Ti3VAl2N2 (P3m1)

The starting structure is a calculated one, made by putting other elements into a structure from the Materials Project or the Crystallography Open Database and relaxing it with the learned potential PET-OMat.

We optimised the atoms and lattice with plane-wave r2SCAN in our DFT code, keeping the symmetry. For comparison we relaxed it with PBEsol (our DFT code).

Computing times, on virtual CPUs of a shared AMD EPYC server
Method | k-points | One run
r2SCAN (our DFT code) | 15×15×3 | 63 s on 1 CPU
PBEsol (our DFT code) | 15×15×3 | 38 s on 1 CPU
r2SCAN+SOC (our DFT code) | 15×15×3 | 2.5 min on 1 CPU
OFR2 (VASP) | 15×15×3 | not given
HSE06 (our DFT code) | 12×12×3 | 74 s on 4 CPUs
HISS+SOC (our DFT code) | 12×12×3 | 8.8 min on 16 CPUs
One run is the wall time to compute the 8-atom cell from scratch, at fixed geometry with those k-points, plus any analysis of its bands, orbitals and charges, which differs between methods.

The resistivity is only the part that phonons cause in a perfect, ordered crystal, by the Boltzmann equation with harmonic phonons and no thermal expansion. In tests, half of 74 compounds measured 1.1 to 2 times r2SCAN's value, or 1.2 to 2.1 times PBEsol's, in part from their defects. A quarter measured more, carbides often several times as much, and a few about a third less than was computed. The mean over directions is the inverse of the mean conductivity, and is near a polycrystal's value.

Formation energy (eV/atom): r2SCAN gives −1.189, PBEsol gives −1.190
Volume per atom (Å³): r2SCAN gives 12.66, PBEsol gives 12.48
Resistivity from phonons at 300 K (mean over directions), in μΩ cm: r2SCAN gives 32.6, PBEsol gives 28.2
Bulk modulus (GPa): PBEsol gives 171

It has no band gap in r2SCAN, and the states at the Fermi level are mainly Ti d and V d. It has none in HSE06 or HISS+SOC either.

At 0 K, r2SCAN finds no imaginary vibration in a supercell of 400 atoms.

{"space_group": "P3m1 (No. 156)", "abc_angstrom": [2.942, 2.942, 13.504], "angles": [90, 90, 120], "sites": [["N", "1c", 0.6667, 0.3333, 0.4211], ["N", "1c", 0.6667, 0.3333, 0.9155], ["Al", "1a", 0, 0, 0.676], ["Al", "1b", 0.3333, 0.6667, 0.1676], ["Ti", "1a", 0, 0, 0.0011], ["Ti", "1a", 0, 0, 0.3339], ["Ti", "1b", 0.3333, 0.6667, 0.5089], ["V", "1b", 0.3333, 0.6667, 0.8338]]}